Relaxed structures: NiFe

In NiFe, every Fe atom was replaced by Mn, Cu, Ru or Pt. Each began in the structure of NiFe, and the atoms and the lattice relaxed within its symmetry.

NiMn (R-3m), spin-polarized, relaxed in PBE (VASP):
{"group": "R-3m", "cell": {"a": 2.465, "c": 12.331}, "sites": [["Mn", "3b", 0, 0, 0.5], ["Ni", "3a", 0, 0, 0]]}

NiPt (R-3m), held on the lattice of NiFe, spin-polarized, relaxed in PBE (VASP):
{"group": "R-3m", "cell": {"a": 2.517, "c": 12.397}, "sites": [["Ni", "3a", 0, 0, 0], ["Pt", "3b", 0, 0, 0.5]]}
